Tetragonal Hf4CuGa from first principles

The starting structure is a calculated one from the Alexandria database (agm003744984).

How was it computed?
The geometry is from r2SCAN (our DFT code, 500 eV cutoff) under symmetry constraints. Single-point runs followed with the hybrid HSE06 (our DFT code). Values from PBEsol (our DFT code) and the machine-learned potential PET-OMat-S follow a separate relaxation.

Computing times, on virtual CPUs of a shared Intel Xeon server
Method | k-points | One run
r2SCAN (our DFT code) | 5×5×6 | 2 min on 1 CPU
r2SCAN (VASP) | 5×5×6 | not given
PBEsol (our DFT code) | 5×5×6 | 1.7 min on 1 CPU
r2SCAN+SOC (our DFT code) | 5×5×6 | 2.8 min on 4 CPUs
HSE06 (our DFT code) | 5×5×6 | 2.5 min on 12 CPUs
PET-OMat-S | n/a | under 1 s on 1 CPU
One run is the wall time to compute the 12-atom cell from scratch, at fixed geometry with those k-points, plus any analysis of its bands, orbitals and charges, which differs between methods.

HSE06 tends to make a metal's bands too wide and its moments too large, so a GGA is often nearer to measurement. The density of states is a broadened average over interpolated bands, and can be 20% or more from the value at the Fermi level itself.

Where are the atoms?
The crystal is tetragonal (P4/mcc). Its primitive cell in extended XYZ format, in Å:
12
Lattice="6.6069 0 0 0 6.6069 0 0 0 5.2431" pbc="T T T"
Cu 0 0 1.311
Cu 0 0 3.932
Ga 3.303 3.303 1.311
Ga 3.303 3.303 3.932
Hf 1.008 2.244 0
Hf 5.599 4.362 0
Hf 4.362 1.008 0
Hf 2.244 5.599 0
Hf 1.008 4.362 2.622
Hf 5.599 2.244 2.622
Hf 4.362 5.599 2.622
Hf 2.244 1.008 2.622

What does the calculation predict?
Property | r2SCAN | HSE06 | PBEsol | PET-OMat-S
Formation energy (eV/atom) | −0.264 | n/a | −0.252 | −0.231
Volume per atom (Å³) | 19.07 | n/a | 18.55 | 19.25
Bulk modulus (GPa) | n/a | n/a | n/a | 111
Density of states within 0.4 eV of E_F (states/eV per atom) | 1.04 | 0.84 | 1.12 | n/a
Highest phonon at Γ (cm⁻¹) | n/a | n/a | 257 | 239

It has no band gap in r2SCAN, and the states at the Fermi level are mainly Hf d. It has none in HSE06 either.

What is known of its stability?
At 0 K, PBEsol finds almost no stiffness against one strain.